Relaxed structures: Ba2SrO3

In Ba2SrO3, every Sr atom was replaced by Mg or Ca. Each began in the structure of Ba2SrO3, and the atoms and the lattice relaxed within its symmetry.

Ba2SrO3 (Immm), relaxed in BEEF-vdW (VASP):
{"group": "Immm", "cell": {"a": 3.862, "b": 5.48, "c": 11.673}, "sites": [["Ba", "4i", 0, 0, 0.3348], ["O", "2d", 0, 0.5, 0], ["O", "4j", 0, 0.5, 0.3448], ["Sr", "2a", 0, 0, 0]]}

Ba2SrO3 (Immm), relaxed in LDA (GPAW):
{"group": "Immm", "cell": {"a": 3.754, "b": 5.342, "c": 11.376}, "sites": [["Ba", "4i", 0, 0, 0.3341], ["O", "2d", 0, 0.5, 0], ["O", "4j", 0, 0.5, 0.3466], ["Sr", "2a", 0, 0, 0]]}

Ba2SrO3 (Immm), relaxed in r2SCAN+D4 (VASP):
{"group": "Immm", "cell": {"a": 3.806, "b": 5.406, "c": 11.534}, "sites": [["Ba", "4i", 0, 0, 0.3344], ["O", "2d", 0, 0.5, 0], ["O", "4j", 0, 0.5, 0.3457], ["Sr", "2a", 0, 0, 0]]}

Ba2SrO3 (Immm), relaxed in PBEsol+D3(BJ) (SIESTA):
{"group": "Immm", "cell": {"a": 3.759, "b": 5.342, "c": 11.379}, "sites": [["Ba", "4i", 0, 0, 0.334], ["O", "2d", 0, 0.5, 0], ["O", "4j", 0, 0.5, 0.3455], ["Sr", "2a", 0, 0, 0]]}

Ba2MgO3 (Immm), unstable to distortion according to a learned potential, relaxed in BEEF-vdW (VASP):
{"group": "Immm", "cell": {"a": 3.525, "b": 5.307, "c": 11.357}, "sites": [["Ba", "4i", 0, 0, 0.3368], ["Mg", "2a", 0, 0, 0], ["O", "2d", 0, 0.5, 0], ["O", "4j", 0, 0.5, 0.3709]]}

Ba2MgO3 (Immm), unstable to distortion according to a learned potential, relaxed in LDA (GPAW):
{"group": "Immm", "cell": {"a": 3.429, "b": 5.155, "c": 11.124}, "sites": [["Ba", "4i", 0, 0, 0.3347], ["Mg", "2a", 0, 0, 0], ["O", "2d", 0, 0.5, 0], ["O", "4j", 0, 0.5, 0.3729]]}

Ba2MgO3 (Immm), unstable to distortion according to a learned potential, relaxed in r2SCAN+D4 (VASP):
{"group": "Immm", "cell": {"a": 3.449, "b": 5.197, "c": 11.281}, "sites": [["Ba", "4i", 0, 0, 0.3358], ["Mg", "2a", 0, 0, 0], ["O", "2d", 0, 0.5, 0], ["O", "4j", 0, 0.5, 0.3734]]}

Ba2MgO3 (Immm), unstable to distortion according to a learned potential, relaxed in PBEsol+D3(BJ) (SIESTA):
{"group": "Immm", "cell": {"a": 3.455, "b": 5.158, "c": 11.12}, "sites": [["Ba", "4i", 0, 0, 0.3343], ["Mg", "2a", 0, 0, 0], ["O", "2d", 0, 0.5, 0], ["O", "4j", 0, 0.5, 0.3706]]}

Ba2CaO3 (Immm), relaxed in BEEF-vdW (VASP):
{"group": "Immm", "cell": {"a": 3.743, "b": 5.391, "c": 11.529}, "sites": [["Ba", "4i", 0, 0, 0.3359], ["Ca", "2a", 0, 0, 0], ["O", "2d", 0, 0.5, 0], ["O", "4j", 0, 0.5, 0.3555]]}

Ba2CaO3 (Immm), relaxed in LDA (GPAW):
{"group": "Immm", "cell": {"a": 3.63, "b": 5.244, "c": 11.258}, "sites": [["Ba", "4i", 0, 0, 0.3344], ["Ca", "2a", 0, 0, 0], ["O", "2d", 0, 0.5, 0], ["O", "4j", 0, 0.5, 0.3581]]}

Ba2CaO3 (Immm), relaxed in r2SCAN+D4 (VASP):
{"group": "Immm", "cell": {"a": 3.68, "b": 5.301, "c": 11.419}, "sites": [["Ba", "4i", 0, 0, 0.3351], ["Ca", "2a", 0, 0, 0], ["O", "2d", 0, 0.5, 0], ["O", "4j", 0, 0.5, 0.357]]}

Ba2CaO3 (Immm), relaxed in PBEsol+D3(BJ) (SIESTA):
{"group": "Immm", "cell": {"a": 3.638, "b": 5.245, "c": 11.251}, "sites": [["Ba", "4i", 0, 0, 0.3342], ["Ca", "2a", 0, 0, 0], ["O", "2d", 0, 0.5, 0], ["O", "4j", 0, 0.5, 0.3569]]}

Ba2CaO3 (Immm), held on the lattice of Ba2SrO3, relaxed in BEEF-vdW (VASP):
{"group": "Immm", "cell": {"a": 3.862, "b": 5.48, "c": 11.673}, "sites": [["Ba", "4i", 0, 0, 0.3372], ["Ca", "2a", 0, 0, 0], ["O", "2d", 0, 0.5, 0], ["O", "4j", 0, 0.5, 0.3546]]}

Ba2CaO3 (Immm), held on the lattice of Ba2SrO3, relaxed in LDA (GPAW):
{"group": "Immm", "cell": {"a": 3.754, "b": 5.342, "c": 11.376}, "sites": [["Ba", "4i", 0, 0, 0.336], ["Ca", "2a", 0, 0, 0], ["O", "2d", 0, 0.5, 0], ["O", "4j", 0, 0.5, 0.3568]]}

Ba2CaO3 (Immm), held on the lattice of Ba2SrO3, relaxed in r2SCAN+D4 (VASP):
{"group": "Immm", "cell": {"a": 3.806, "b": 5.406, "c": 11.534}, "sites": [["Ba", "4i", 0, 0, 0.3366], ["Ca", "2a", 0, 0, 0], ["O", "2d", 0, 0.5, 0], ["O", "4j", 0, 0.5, 0.3558]]}

Ba2CaO3 (Immm), held on the lattice of Ba2SrO3, relaxed in PBEsol+D3(BJ) (SIESTA):
{"group": "Immm", "cell": {"a": 3.758, "b": 5.342, "c": 11.379}, "sites": [["Ba", "4i", 0, 0, 0.3356], ["Ca", "2a", 0, 0, 0], ["O", "2d", 0, 0.5, 0], ["O", "4j", 0, 0.5, 0.3554]]}
